Relaxed structures: GeP

In a sheet of GeP, a fraction x of the Ge atoms was replaced by Si. Every composition used one cell of 12 atoms with 6 of these sites, and the atoms and the in-plane lattice relaxed.

A sheet of GeP, relaxed in PBE (VASP):
12
Lattice="-10.8716 -0.0052 0 0.6149 -3.5993 0 0 0 17.9562" pbc="T T F"
P -2.121 -2.215 6.497
P -5.695 -0.973 7.207
P -9.403 -3.459 7.251
Ge -3.412 -0.583 7.625
Ge -0.208 -1.888 7.842
Ge -5.785 -2.841 8.672
Ge -8.157 -3.246 9.285
Ge -3.477 -0.594 10.114
Ge -0.273 -1.899 10.331
P -4.539 -2.628 10.705
P -8.862 -1.514 10.749
P -1.564 -0.267 11.459

A sheet of SiGe5P6, relaxed in PBE (VASP):
12
Lattice="-10.8179 -0.0067 0 0.6114 -3.5785 0 0 0 17.9439" pbc="T T F"
P -2.036 -2.189 6.54
P -5.634 -0.963 7.169
P -9.448 -3.456 7.282
Ge -3.359 -0.574 7.643
Si -0.209 -1.877 7.857
Ge -5.754 -2.825 8.632
Ge -8.119 -3.229 9.266
Ge -3.471 -0.593 10.123
Ge -0.286 -1.89 10.283
P -4.548 -2.618 10.692
P -8.821 -1.507 10.731
P -1.549 -0.265 11.445

A sheet of Si2GeP3, relaxed in PBE (VASP):
12
Lattice="-10.5336 0.0098 0 0.6007 -3.5161 0 0 0 17.8422" pbc="T T F"
P -1.986 -2.149 6.471
P -5.562 -0.95 7.214
P -9.089 -3.362 7.276
Ge -3.268 -0.558 7.633
Si -0.17 -1.838 7.796
Si -5.628 -2.771 8.612
Si -7.872 -3.154 9.231
Si -3.397 -0.58 10.046
Ge -0.299 -1.86 10.209
P -4.412 -2.563 10.567
P -8.539 -1.459 10.628
P -1.581 -0.27 11.371

A sheet of Si5GeP6, relaxed in PBE (VASP):
12
Lattice="-10.4795 0.0105 0 0.5978 -3.4994 0 0 0 17.8083" pbc="T T F"
P -2.05 -2.151 6.544
P -9.065 -3.349 7.242
P -5.477 -0.936 7.183
Si -3.28 -0.56 7.632
Si -0.188 -1.833 7.803
Si -5.572 -2.753 8.579
Si -7.821 -3.137 9.181
Si -3.373 -0.576 9.99
Ge -0.282 -1.849 10.209
P -4.385 -2.55 10.542
P -8.463 -1.446 10.591
P -1.58 -0.27 11.355
